VCrGaC (P63mc)

This crystal was built from VMnGaC (P63mc) by replacing Mn by Cr.

VASP relaxed the cell in PBEsol, with PBE PAW potentials (C, V_sv, Cr_pv, Ga_d), a 520 eV cutoff, Gaussian smearing of 0.1 eV. A copy was also relaxed with r2SCAN+rVV10 (VASP) and LDA (GPAW).

Computing times, on virtual CPUs of a shared Intel Xeon server
Method | k-points | One run
PBEsol (VASP) | 15×15×3 | not given
LDA (GPAW) | 15×15×3 | 92 s on 2 CPUs
OFR2 (VASP) | 15×15×3 | not given
r2SCAN+rVV10 (VASP) | 15×15×3 | not given
PBEsol+DMFT (w2dynamics) | 20×20×4 | not given
One run is the wall time to compute the 8-atom cell from scratch, at fixed geometry with those k-points, plus any analysis of its bands, orbitals and charges, which differs between methods. DMFT's k-points and times are for primitive cells, which can have fewer atoms, and one run covers its bands and all the iterations of its loop.

The properties listed below are for a state with no moment on Cr. The formation energy's elemental references include diamond-cubic C. The density of states is a broadened average over interpolated bands, and can be 20% or more from the value at the Fermi level itself.

The crystal is hexagonal, P63mc (No. 186), with a = 2.872 Å, c = 12.502 Å. Its sites are C 2a (0, 0, 0.4116); V 2b (1/3, 2/3, 0.0011); Cr 2b (1/3, 2/3, 0.3300); Ga 2b (2/3, 1/3, 0.1687).

Method | Formation energy (eV/atom) | Volume per atom (Å³) | Density of states at E_F (states/eV per atom)
PBEsol | −0.400 | 11.16 | 0.74
r2SCAN+rVV10 | −0.318 | 11.29 | 0.68
LDA | −0.404 | 10.90 | 0.72

It has no band gap in PBEsol, and the states at the Fermi level are mainly Cr d and V d. Dynamical mean-field theory (PBEsol+DMFT in w2dynamics; U = 4.5 eV and J = 0.7 eV on Cr d; U = 4.9 eV and J = 0.64 eV on V d) describes the paramagnet at 600 K. Such results depend on U and J. The paramagnet is a Fermi liquid. It has a mass enhancement of 1.3 and no large unscreened d moment.

A sample of this composition has been made, with a cell that fits P63/mmc (Kubitza, 2023).